Orthorhombic IrPtAl2 from first principles

IrPtAl2 was modelled from IrCuAl2 (Cmme) by replacing Cu by Pt.

The geometry is from r2SCAN (500 eV cutoff) under symmetry constraints. Values from PBEsol follow a separate relaxation.

Computing times, on virtual CPUs of a shared AMD EPYC server
Method | k-points | One run
r2SCAN | 8×8×7 | 56 s on 1 CPU
PBEsol | 8×8×7 | 37 s on 1 CPU
r2SCAN+D3(BJ) | 8×8×7 | 27 s on 1 CPU
HSE06 | 7×7×6 | 62 s on 4 CPUs
HSE12+SOC | 7×7×6 | 2.5 min on 16 CPUs
One run is the wall time to compute the 8-atom cell from scratch, at fixed geometry with those k-points, plus any analysis of its bands, orbitals and charges, which differs between methods.

The resistivity is only the part that phonons cause in a perfect, ordered crystal, by the Boltzmann equation with harmonic phonons and no thermal expansion. In tests, half of 74 compounds measured 1.1 to 2 times r2SCAN's value, or 1.2 to 2.1 times PBEsol's, in part from their defects. A quarter measured more, carbides often several times as much, and a few about a third less than was computed. Spin-orbit coupling is left out, and can matter with Ir or Pt: in tests with Ta, W, Re, Ir and Pt, leaving it out put the resistivity 4 to 36% low. The mean over directions is the inverse of the mean conductivity, and is near a polycrystal's value.

data_IrPtAl2
_symmetry_space_group_name_H-M 'Cmme'
_symmetry_Int_Tables_number 67
_cell_length_a 5.338
_cell_length_b 8.109
_cell_length_c 5.26
_cell_angle_alpha 90
_cell_angle_beta 90
_cell_angle_gamma 90
loop_
_atom_site_label
_atom_site_fract_x
_atom_site_fract_y
_atom_site_fract_z
Al1 0.25 0 0.5
Al2 0 0.25 0.1734
Pt1 0.25 0 0
Ir1 0 0.25 0.6604

Formation energy (eV/atom): r2SCAN gives −0.912, PBEsol gives −0.842
Volume per atom (Å³): r2SCAN gives 14.23, PBEsol gives 14.15
Resistivity from phonons at 300 K (mean over directions), in μΩ cm: r2SCAN gives 26.5, PBEsol gives 26.3
Bulk modulus (GPa): PBEsol gives 213

It has no band gap in r2SCAN. It has none in HSE06 or HSE12+SOC either.

At 0 K, r2SCAN finds no imaginary vibration in a supercell of 144 atoms.